Crystal record: Gd2NiZn3 (Pmm2)

This crystal was derived from La2NiZn3 (Pmm2) by replacing La by Gd.

Method
The geometry is from PBEsol (VASP, 500 eV cutoff) under symmetry constraints. Single-point runs followed with optB86b-vdW+U+SOC (VASP; U = 6 eV on Gd f). Values from the machine-learned potential MACE-MPA-0 follow a separate relaxation.

Computing times, on virtual CPUs of a shared Intel Xeon server
Method | k-points | One run
PBEsol (VASP) | 9×8×5 | 6.9 min on 12 CPUs
optB86b-vdW+U+SOC (VASP) | 9×8×5 | 36 min on 16 CPUs
rMS-RPBEl (VASP) | 9×8×5 | 48 min on 8 CPUs
r2SCAN (VASP) | 9×8×5 | 20 min on 16 CPUs
MACE-MPA-0 | n/a | under 1 s on 1 CPU
One run is the wall time to compute the 6-atom cell from scratch, at fixed geometry with those k-points, plus any analysis of its bands, orbitals and charges, which differs between methods.

A machine-learned potential finds that this structure, once disturbed, distorts and gains at least 8 meV per atom. PBEsol: Without U the 4f levels lie too near the Fermi level. optB86b-vdW+U+SOC: An open 4f shell can settle in one of several states; the spins' axis needn't be the easy one; the orbital moments and any gap depend on which of an open shell's states the run finds, which needn't be the lowest. The density of states is a broadened average over interpolated bands, and can be 20% or more from the value at the Fermi level itself. The spins were started parallel, and another order may lie lower.

Structure
The crystal is orthorhombic (Pmm2). Its primitive cell in extended XYZ format, in Å:
6
Lattice="3.4935 0 0 0 4.3307 0 0 0 7.4998" pbc="T T T"
Ni 1.747 0 2.296
Zn 1.747 0 4.783
Zn 1.747 2.165 1.061
Zn 1.747 2.165 6.037
Gd 0 0 7.494
Gd 0 2.165 3.421

Properties
Property | PBEsol | optB86b-vdW+U+SOC | MACE-MPA-0
Formation energy (eV/atom) | −0.369 | n/a | −0.381
Spin moment per atom (μB) | 2.43 | 2.47 | n/a
Volume per atom (Å³) | 18.91 | n/a | 20.29
Bulk modulus (GPa) | n/a | n/a | 61
Density of states at E_F (states/eV per atom) | 0.82 | 0.72 | n/a

It has no band gap in PBEsol. r2SCAN-L in the program VASP has no result, as it failed a test of convergence.

Stability
At 0 K, MACE-MPA-0 finds a vibration that is very soft or unstable.